Computed properties of Ga12Sn3Sb6TeS2 (Fmm2)

This crystal was derived from Ga4SnSb2Te (I-42m) by rearranging the Sn and Te atoms into a pattern of space group Fmm2, then replacing 66.7% of the Te by S in an ordered pattern.

Method
The DFT code relaxed the cell in PBEsol, with the DFT code's soft PAW datasets, plane waves to 420 eV, Gaussian smearing of 0.02 eV. A copy was also relaxed with the hybrid HSE06.

Computing times, on virtual CPUs of a shared AMD EPYC server
Method | k-points | One run
PBEsol | 3×3×3 | 99 s on 2 CPUs
r2SCAN | 3×3×3 | 70 s on 2 CPUs
HSE06 | 2×2×2 | 79 s on 4 CPUs
One run is the wall time to compute the 24-atom cell from scratch, at fixed geometry with those k-points, plus any analysis of its bands, orbitals and charges, which differs between methods. Semilocal runs correct the energies, forces and stresses of HSE06 for a coarse k-mesh, and a single run's time leaves them out.

Spin-orbit coupling is left out of the properties listed below, though the crystal holds Sb and Te. The formation energy's elemental references include the S8 molecule. The HSE06 k-mesh is coarse, which can put its gap about 0.1 eV off.

Structure
{"space_group": "Fmm2 (No. 42)", "abc_angstrom": [8.546, 25.576, 12.06], "angles": [90, 90, 90], "sites": [["Ga", "16e", 0.2554, 0.168, 0.0405], ["Ga", "8d", 0.2302, 0, 0.0277], ["Ga", "8c", 0, 0.2604, 0.2781], ["Ga", "8c", 0, 0.4109, 0.2885], ["Ga", "8c", 0, 0.0881, 0.2715], ["Sn", "8c", 0, 0.1749, 0.1604], ["Te", "4a", 0, 0, 0.6538], ["Sb", "8b", 0.25, 0.25, 0.4064], ["Sb", "16e", 0.2385, 0.0858, 0.4071], ["S", "8c", 0, 0.3381, 0.1579], ["Sn", "4a", 0, 0, 0.1655]]}

Properties
Property | Method and value
Band gap (eV) | PBEsol gives 0.00, HSE06 gives 0.16
Formation energy (eV/atom) | PBEsol gives −0.123, HSE06 gives −0.212
Volume per atom (Å³) | PBEsol gives 27.46, HSE06 gives 27.85
Bulk modulus (GPa) | PBEsol gives 47

It has no band gap in PBEsol.

Stability
At 0 K, PBEsol finds no imaginary vibration at the zone centre. Its PBEsol energy of mixing from Ga4SnSb2Te and Ga4SnSb2S in the Fmm2 structure is −5 meV/atom.